Tetragonal Ag4SnIn from first principles

Ag4SnIn was derived from Ag4SnSb (P4/mmm) by replacing Sb by In.

Our DFT code relaxed the cell in r2SCAN, with our DFT code's soft PAW datasets, plane waves to 500 eV, Gaussian smearing of 0.1 eV. A copy was also relaxed with the hybrid HSE06 (our DFT code), PBEsol (our DFT code) and the machine-learned potential PET-OMat-S.

Computing times, on virtual CPUs of a shared AMD EPYC server
Method | k-points | One run
r2SCAN (our DFT code) | 9×9×4 | 35 s on 1 CPU
r2SCAN (VASP) | 9×9×4 | not given
PBEsol (our DFT code) | 9×9×4 | 22 s on 1 CPU
r2SCAN+SOC (our DFT code) | 9×9×4 | 50 s on 2 CPUs
HSE06 (our DFT code) | 7×7×3 | 45 s on 2 CPUs
PET-OMat-S | n/a | under 1 s on 1 CPU
One run is the wall time to compute the 6-atom cell from scratch, at fixed geometry with those k-points, plus any analysis of its bands, orbitals and charges, which differs between methods.

A machine-learned potential finds that this structure, once disturbed, distorts and gains at least 6 meV per atom. HSE06 tends to make a metal's bands too wide and its moments too large, so a GGA is often nearer to measurement. The density of states is a broadened average over interpolated bands, and can be 20% or more from the value at the Fermi level itself.

Property | r2SCAN | HSE06 | PBEsol | PET-OMat-S
Formation energy (eV/atom) | 0.020 | −0.010 | −0.034 | −0.020
Volume per atom (Å³) | 19.54 | 19.84 | 18.86 | 20.18
Bulk modulus (GPa) | n/a | 74 | n/a | n/a
Density of states at E_F (states/eV per atom) | 0.25 | 0.29 | 0.27 | n/a
Highest phonon at Γ (cm⁻¹) | 138 | 139 | 145 | 129

It has no band gap in r2SCAN. It has none in HSE06 either.

At 0 K, r2SCAN finds no imaginary vibration at the zone centre, though PET-OMat-S finds almost no stiffness against one strain.

The crystal is tetragonal (P4/mmm). Its primitive cell in JSON:
{"lattice_angstrom": [[0.0, -2.5679, 2.5679], [0.0, 2.5679, 2.5679], [-8.8915, 0.0, 0.0]], "species": ["Ag", "Ag", "Ag", "Ag", "Sn", "In"], "fractional": [[0.0, 0.0, 0.3306], [0.0, 0.0, 0.6694], [0.5, 0.5, 0.1732], [0.5, 0.5, 0.8268], [0.0, 0.0, 0.0], [0.5, 0.5, 0.5]]}